Computed properties of Zr3PdNi3As4 (Pm)

The starting structure is a calculated one from the Open Quantum Materials Database.

The geometry is from r2SCAN (VASP, 450 eV cutoff) under symmetry constraints. Single-point runs followed with the hybrid HSE06 (VASP). Values from PBEsol (VASP) and the machine-learned potential PET-OMat-S follow a separate relaxation.

Computing times, on virtual CPUs of a shared Intel Xeon server
Method | k-points | One run
r2SCAN (VASP) | 5×8×5 | not given
r2SCAN (GPAW) | 5×8×5 | 9.4 min on 8 CPUs
PBEsol (VASP) | 5×8×5 | not given
SCAN (VASP) | 5×8×5 | not given
HSE06 (VASP) | 6×8×6 | not given
PET-OMat-S | n/a | under 1 s on 1 CPU
PBEsol+DMFT (w2dynamics) | 10×6×6 | not given
One run is the wall time to compute the 11-atom cell from scratch, at fixed geometry with those k-points, plus any analysis of its bands, orbitals and charges, which differs between methods. HSE06 (VASP) takes its exact exchange from every second k-point along each axis. DMFT's k-points and times are for primitive cells, which can have fewer atoms, and one run covers its bands and all the iterations of its loop.

The properties listed below are for a state with no moment on Ni. HSE06 tends to make a metal's bands too wide and its moments too large, so a GGA is often nearer to measurement. The density of states is a broadened average over interpolated bands, and can be 20% or more from the value at the Fermi level itself.

The crystal is monoclinic (Pm). Its primitive cell in extended XYZ format, in Å:
11
Lattice="6.5133 0 -0.0189 0 3.8556 0 -0.1588 0 7.2741" pbc="T T T"
Ni 3.737 0 5.599
Ni 0.753 0 2.768
Ni 2.068 1.928 6.432
As 4.783 0 3.435
As 1.306 0 5.083
As 4.5 1.928 6.693
As 1.385 1.928 1.45
Zr 6.344 0 7.224
Zr 3.28 0 1.01
Zr 2.855 1.928 3.778
Pd 5.37 1.928 1.956

Formation energy (eV/atom): r2SCAN gives −0.884, PBEsol gives −0.861, PET-OMat-S gives −0.795
Volume per atom (Å³): r2SCAN gives 16.61, PBEsol gives 16.23, PET-OMat-S gives 16.85
Bulk modulus (GPa): PET-OMat-S gives 131
Density of states within 0.4 eV of E_F (states/eV per atom): r2SCAN gives 0.34, HSE06 gives 0.18, PBEsol gives 0.39

It has no band gap in r2SCAN, and the states at the Fermi level are mainly Ni d and Zr d. It has none in HSE06 either. Dynamical mean-field theory (PBEsol+DMFT in w2dynamics; U = 8.5 eV and J = 0.93 eV on Ni d; U = 5.1 eV and J = 0.7 eV on Pd d; a static U of 2 eV on As p) describes the paramagnet at 600 K. Such results depend on U and J, and some true Mott insulators stay metals. The paramagnet is a Fermi liquid. It has a mass enhancement of 1.1 and no large unscreened d moment.

At 0 K, PET-OMat-S finds no imaginary vibration in a supercell of 44 atoms.